Relaxed structures: Mg2SnGeO6

Shear strain was applied to Mg2SnGeO6 between [1-100] and [0001]. The strain is the decrease of the right angle between them, in hundredths of a radian. Only the atoms relaxed in the strained cells.

Mg2SnGeO6 (R3), +2.25% shear strain between [1-100] and [0001], relaxed in LDA (VASP):
10
Lattice="-1.5199 -4.5789 -2.5437 2.8859 -4.5293 0 -1.5199 -4.5789 2.5437" pbc="T T T"
O -0.289 -7.932 -1.784
O 1.542 -5.706 -0.96
O -1.706 -5.751 -0.912
Sn -0.132 -11.682 0
Mg -0.085 -8.809 0.001
Mg -0.06 -4.908 -0.001
Ge -0.022 -2.067 0.001
O 1.561 -7.903 0.705
O -1.522 -7.951 1.076
O -0.057 -5.727 1.874

Mg2SnGeO6 (R3), +4.5% shear strain between [1-100] and [0001], relaxed in LDA (VASP):
10
Lattice="-1.5712 -4.5954 -2.5437 2.8345 -4.4963 0 -1.5712 -4.5954 2.5437" pbc="T T T"
O -0.367 -7.935 -1.786
O 1.472 -5.685 -0.964
O -1.777 -5.775 -0.907
Sn -0.264 -11.68 0
Mg -0.169 -8.805 0.003
Mg -0.12 -4.91 -0.002
Ge -0.045 -2.068 0.001
O 1.475 -7.877 0.702
O -1.606 -7.973 1.08
O -0.139 -5.728 1.873

Mg2SnGeO6 (R3), +6.75% shear strain between [1-100] and [0001], relaxed in LDA (VASP):
10
Lattice="-1.6226 -4.6119 -2.5437 2.7832 -4.4632 0 -1.6226 -4.6119 2.5437" pbc="T T T"
O -0.443 -7.938 -1.789
O 1.402 -5.663 -0.969
O -1.848 -5.8 -0.902
Sn -0.396 -11.678 0
Mg -0.251 -8.796 0.007
Mg -0.18 -4.914 -0.002
Ge -0.068 -2.069 0.002
O 1.389 -7.85 0.7
O -1.692 -7.996 1.083
O -0.222 -5.73 1.87
